Relaxed structures: InAlP2

Films of InAlP2 with (11-20) faces were cut to different thicknesses. Each has the bulk's composition, and bare surfaces. The in-plane lattice was held at the bulk's, and all atoms relaxed.

The (11-20) surface of InAlP2 (P3m1), 6.0 Å film, relaxed in PBEsol:
12
Lattice="6.5854 0 0 0 6.9264 0 0 0 16.9991" pbc="T T F"
P 0.982 5.593 6.219
P 4.029 1.283 6.399
In 6.447 0.813 6.776
Al 3.113 6.145 6.939
P 1.015 2.3 8.5
Al 3.43 2.259 8.5
P 4.119 4.631 8.5
In 0.16 4.701 8.5
Al 3.113 6.145 10.061
In 6.447 0.813 10.223
P 4.029 1.283 10.601
P 0.982 5.593 10.78

The (11-20) surface of InAlP2 (P3m1), 10.0 Å film, relaxed in PBEsol:
20
Lattice="6.5854 0 0 0 6.9264 0 0 0 20.9982" pbc="T T F"
P 0.962 5.609 6.182
P 3.998 1.243 6.467
In 6.404 0.774 6.844
Al 3.032 6.15 7.061
P 0.992 2.32 8.434
In 0.074 4.666 8.377
Al 3.378 2.294 8.489
P 4.084 4.616 8.531
In 0.058 1.192 10.499
P 4.077 1.179 10.499
P 0.98 5.759 10.499
Al 3.366 5.789 10.499
Al 3.378 2.294 12.509
P 4.084 4.616 12.467
P 0.992 2.32 12.565
In 0.074 4.666 12.621
Al 3.032 6.15 13.937
In 6.404 0.774 14.155
P 3.998 1.243 14.531
P 0.962 5.609 14.816

The (11-20) surface of InAlP2 (P3m1), 14.0 Å film, relaxed in PBEsol:
28
Lattice="6.5854 0 0 0 6.9264 0 0 0 24.9973" pbc="T T F"
P 0.955 5.601 6.153
P 3.983 1.23 6.501
In 6.397 0.761 6.834
Al 3.009 6.135 7.08
In 0.044 4.646 8.332
P 0.974 2.312 8.422
Al 3.358 2.293 8.514
P 4.063 4.614 8.568
P 0.965 5.768 10.43
In 0.031 1.182 10.486
P 4.061 1.173 10.528
Al 3.341 5.794 10.541
P 0.979 2.336 12.499
Al 3.348 2.326 12.499
P 4.068 4.629 12.499
In 0.038 4.665 12.499
In 0.031 1.182 14.511
P 4.061 1.173 14.469
Al 3.341 5.794 14.456
P 0.965 5.768 14.567
P 4.063 4.614 16.429
Al 3.358 2.293 16.483
P 0.974 2.312 16.576
In 0.044 4.646 16.666
Al 3.009 6.135 17.917
In 6.397 0.761 18.164
P 3.983 1.23 18.496
P 0.955 5.601 18.844

The (11-20) surface of InAlP2 (P3m1), 18.0 Å film, relaxed in PBEsol:
36
Lattice="6.5854 0 0 0 6.9264 0 0 0 28.9964" pbc="T T F"
P 0.952 5.592 6.14
P 3.977 1.219 6.521
In 6.394 0.749 6.83
Al 2.997 6.124 7.092
In 0.032 4.635 8.314
P 0.967 2.305 8.413
Al 3.35 2.286 8.532
P 4.055 4.607 8.585
P 0.958 5.765 10.405
In 0.022 1.177 10.477
P 4.051 1.168 10.551
Al 3.331 5.788 10.56
P 0.966 2.333 12.487
Al 3.333 2.33 12.518
P 4.053 4.633 12.53
In 0.02 4.655 12.458
In 0.01 1.18 14.498
P 4.048 1.175 14.498
P 0.958 5.788 14.498
Al 3.325 5.802 14.498
P 0.966 2.333 16.51
Al 3.333 2.33 16.478
P 4.053 4.633 16.466
In 0.02 4.655 16.538
P 4.051 1.168 18.445
Al 3.331 5.788 18.436
In 0.022 1.177 18.52
P 0.958 5.765 18.591
P 4.055 4.607 20.412
Al 3.35 2.286 20.464
P 0.967 2.305 20.583
In 0.032 4.635 20.683
Al 2.997 6.124 21.905
In 6.394 0.749 22.167
P 3.977 1.219 22.475
P 0.952 5.592 22.856
